Relaxed structures: Si5GeN8

One point defect at a time was put into Si5GeN8: N vacancy (site 7 of 8); Ge-on-Si antisite (site 2 of 5). The perfect cell has 42 atoms. Its lattice was held, and the atoms relaxed.

A neutral N vacancy (site 7 of 8) in Si5GeN8 (Pm), 42-atom cell, spin-polarized, relaxed in PBE:
41
Lattice="7.7213 0.0073 0 -3.8543 6.7184 0 0 0 8.869" pbc="T T T"
Si 5.402 1.268 0.739
Si 2.266 1.615 0.739
N 3.915 2.251 0.739
Si 4.054 3.982 0.739
N 2.468 4.709 0.739
N -1.451 6.612 0.739
N 5.342 0.218 2.2
N 1.385 2.037 2.204
N 0.041 4.422 2.215
N 4.851 4.442 2.216
Si 1.634 5.167 2.212
Ge -1.407 5.562 2.215
Si -0.279 2.683 2.253
Si 5.269 1.174 3.698
Si 2.238 1.603 3.689
N 3.862 2.231 3.684
Si 4.052 3.963 3.694
N 2.47 4.715 3.692
N -1.457 6.603 3.696
N -1.029 2.191 3.757
N 5.273 0.198 5.174
N 1.423 2.052 5.174
Si -0.191 2.72 5.174
N 0.059 4.442 5.174
N 4.84 4.44 5.174
Si 1.638 5.171 5.174
Ge -1.408 5.552 5.174
Si 5.269 1.174 6.649
N -1.029 2.191 6.59
Si 2.238 1.603 6.658
N 3.862 2.231 6.664
Si 4.052 3.963 6.653
N 2.47 4.715 6.655
N -1.457 6.603 6.651
N 5.342 0.218 8.147
N 1.385 2.037 8.143
Si -0.279 2.683 8.094
N 0.041 4.422 8.132
N 4.851 4.442 8.131
Si 1.634 5.167 8.135
Ge -1.407 5.562 8.132

A neutral Ge-on-Si antisite (site 2 of 5) in Si5GeN8 (Pm), 42-atom cell, relaxed in PBE:
42
Lattice="7.7213 0.0073 0 -3.8543 6.7184 0 0 0 8.869" pbc="T T T"
Si 5.277 1.143 0.739
Si 2.22 1.573 0.739
N 3.853 2.137 0.739
N -1.038 2.206 0.739
Ge 4.083 3.954 0.739
N 2.43 4.758 0.739
N -1.511 6.576 0.739
N 5.294 0.203 2.23
N 1.402 2.043 2.216
Si -0.214 2.717 2.221
N 0.061 4.437 2.225
Si 1.635 5.174 2.229
Ge -1.384 5.566 2.235
N 4.9 4.444 2.298
Si 5.26 1.181 3.699
Si 2.245 1.616 3.697
N -1.026 2.198 3.699
N 3.865 2.245 3.699
Si 4.057 3.973 3.719
N 2.475 4.719 3.701
N -1.435 6.621 3.702
N 5.288 0.21 5.174
N 1.407 2.054 5.174
Si -0.21 2.718 5.174
N 0.054 4.442 5.174
N 4.854 4.454 5.174
Si 1.636 5.175 5.174
Ge -1.402 5.567 5.174
Si 5.26 1.181 6.648
N -1.026 2.198 6.649
N 3.865 2.245 6.648
Si 4.057 3.973 6.628
N 2.475 4.719 6.647
N -1.435 6.621 6.645
Si 2.245 1.616 6.651
N 4.9 4.444 8.049
N 5.294 0.203 8.117
N 1.402 2.043 8.131
Si -0.214 2.717 8.126
N 0.061 4.437 8.122
Si 1.635 5.174 8.118
Ge -1.384 5.566 8.112
